Crystal record: TiAl8 (I4/mmm)

The starting structure is a calculated one from the Open Quantum Materials Database.

Structure relaxed by r2SCAN in the program VASP. Also run on that structure: the hybrid HSE06 (VASP). Relaxed separately: PBEsol (VASP) and the machine-learned potential SevenNet-l3i5.

Computing times, on virtual CPUs of a shared AMD EPYC server
Method | k-points | One run
r2SCAN (VASP) | 8×8×8 | not given
r2SCAN (GPAW) | 8×8×8 | 4 min on 8 CPUs
PBEsol (VASP) | 8×8×8 | not given
MVS (VASP) | 8×8×8 | not given
r2SCAN (VASP, second run) | 8×8×8 | not given
HSE06 (VASP) | 8×8×8 | not given
SevenNet-l3i5 | n/a | under 1 s on 1 CPU
PBEsol+DMFT (w2dynamics) | 10×10×10 | not given
One run is the wall time to compute the 9-atom cell from scratch, at fixed geometry with those k-points, plus any analysis of its bands, orbitals and charges, which differs between methods. HSE06 (VASP) takes its exact exchange from every second k-point along each axis. DMFT's k-points and times are for primitive cells, which can have fewer atoms, and one run covers its bands and all the iterations of its loop.

HSE06 tends to make a metal's bands too wide and its moments too large, so a GGA is often nearer to measurement. The density of states is a broadened average over interpolated bands, and can be 20% or more from the value at the Fermi level itself.

Formation energy (eV/atom): r2SCAN gives −0.107, PBEsol gives −0.104, SevenNet-l3i5 gives −0.171
Volume per atom (Å³): r2SCAN gives 15.92, PBEsol gives 16.06, SevenNet-l3i5 gives 16.09
Bulk modulus (GPa): PBEsol gives 93, SevenNet-l3i5 gives 93
Density of states at E_F (states/eV per atom): r2SCAN gives 0.53, HSE06 gives 0.42, PBEsol gives 0.56
Shear modulus (GPa): PBEsol gives 20, SevenNet-l3i5 gives 19
Debye temperature from elasticity (K): PBEsol gives 346, SevenNet-l3i5 gives 334
Highest phonon at Γ (cm⁻¹): PBEsol gives 296, SevenNet-l3i5 gives 283

It has no band gap in r2SCAN, and the states at the Fermi level are mainly Ti d and Al p. It has none in HSE06 either. The force field EAM disagrees on the Debye temperature from elasticity, giving 498 K. Dynamical mean-field theory (PBEsol+DMFT in w2dynamics; U = 3.7 eV and J = 0.57 eV on Ti d) describes the paramagnet at 600 K. Such results depend on U and J. The paramagnet is a Fermi liquid. It has a mass enhancement of 1.1 and no large unscreened d moment.

At 0 K, PBEsol finds no imaginary vibration at the zone centre.

The crystal is tetragonal (I4/mmm). Its primitive cell in fractional coordinates:
a, b, c = 6.371, 6.371, 6.371 Å; α, β, γ = 95.36°, 95.36°, 144.41°
Al 0.3358 0.3358 0.6717
Al 0.6642 0.6642 0.3283
Al 0.3358 0.6642 0
Al 0.6642 0.3358 0
Al 0 0.331 0.331
Al 0 0.669 0.669
Al 0.331 0 0.331
Al 0.669 0 0.669
Ti 0 0 0